Relaxed structures: U2Co3Si

Films of U2Co3Si with (10-10) faces were cut to different thicknesses. Each has the bulk's composition, and bare surfaces. Indices refer to the conventional cell of the ordered crystal (P63/mmc). The in-plane lattice was held at the bulk's, and all atoms relaxed.

U2Co3Si (P63/mmc), spin-polarized, relaxed in PBEsol:
{"group": "P6_3/mmc", "cell": {"a": 5.037, "c": 7.436}, "sites": [["Co", "6h", 0.1671, 0.3342, 0.75], ["Si", "2a", 0, 0, 0], ["U", "4f", "1/3", "2/3", 0.0713]]}

U2Co3Si (P63/mmc), spin-polarized, relaxed in r2SCAN (doubtful):
{"group": "P6_3/mmc", "cell": {"a": 5.128, "c": 7.402}, "sites": [["Co", "6h", 0.1672, 0.3345, 0.75], ["Si", "2a", 0, 0, 0], ["U", "4f", "1/3", "2/3", 0.0742]]}

The (10-10) surface of U2Co3Si (P63/mmc), 4.4 Å film, spin-polarized, relaxed in PBEsol (doubtful):
12
Lattice="5.0371 0 0 0 7.4363 0 0 0 15.9157" pbc="T T F"
U 0 0.498 6.493
Co 2.519 1.859 6.542
U 0 3.22 6.493
Co 1.206 5.577 7.312
Co 3.831 5.577 7.312
Si 2.519 0 7.958
Si 2.519 3.718 7.958
Co 1.206 1.859 8.604
Co 3.831 1.859 8.604
U 0 4.216 9.422
Co 2.519 5.577 9.374
U 0 6.938 9.422

The (10-10) surface of U2Co3Si (P63/mmc), 8.7 Å film, spin-polarized, relaxed in PBEsol:
24
Lattice="5.0371 0 0 0 7.4363 0 0 0 20.278" pbc="T T F"
U 0 0.546 6.51
U 0 3.172 6.51
Co 2.519 1.859 6.57
Co 1.204 5.577 7.344
Co 3.833 5.577 7.344
Si 2.519 3.742 7.892
Si 2.519 7.413 7.892
Co 1.263 1.859 8.693
Co 3.774 1.859 8.693
U 0 4.227 9.414
U 0 6.927 9.414
Co 2.519 5.577 9.456
Co 0 1.859 10.822
U 2.519 0.509 10.864
U 2.519 3.209 10.864
Co 1.255 5.577 11.585
Co 3.782 5.577 11.585
Si 0 0.023 12.386
Si 0 3.695 12.386
Co 1.315 1.859 12.934
Co 3.722 1.859 12.934
Co 0 5.577 13.708
U 2.519 4.264 13.768
U 2.519 6.89 13.768

The (10-10) surface of U2Co3Si (P63/mmc), 13.1 Å film, spin-polarized, relaxed in PBEsol:
36
Lattice="5.0371 0 0 0 7.4363 0 0 0 24.6403" pbc="T T F"
U 0 0.547 6.507
U 0 3.171 6.507
Co 2.519 1.859 6.575
Co 1.208 5.577 7.341
Co 3.829 5.577 7.341
Si 2.519 3.741 7.89
Si 2.519 7.414 7.89
Co 1.259 1.859 8.703
Co 3.778 1.859 8.703
U 0 4.236 9.399
U 0 6.919 9.399
Co 2.519 5.577 9.469
U 2.519 0.509 10.851
Co 0 1.859 10.861
U 2.519 3.21 10.851
Co 1.26 5.577 11.609
Co 3.777 5.577 11.609
Si 0 0 12.32
Si 0 3.718 12.32
Co 1.26 1.859 13.031
Co 3.777 1.859 13.031
U 2.519 4.227 13.789
Co 0 5.577 13.779
U 2.519 6.928 13.789
U 0 0.518 15.242
Co 2.519 1.859 15.171
U 0 3.201 15.242
Co 1.259 5.577 15.937
Co 3.778 5.577 15.937
Si 2.519 0.022 16.75
Si 2.519 3.696 16.75
Co 1.208 1.859 17.299
Co 3.829 1.859 17.299
U 0 4.265 18.133
Co 2.519 5.577 18.065
U 0 6.889 18.133
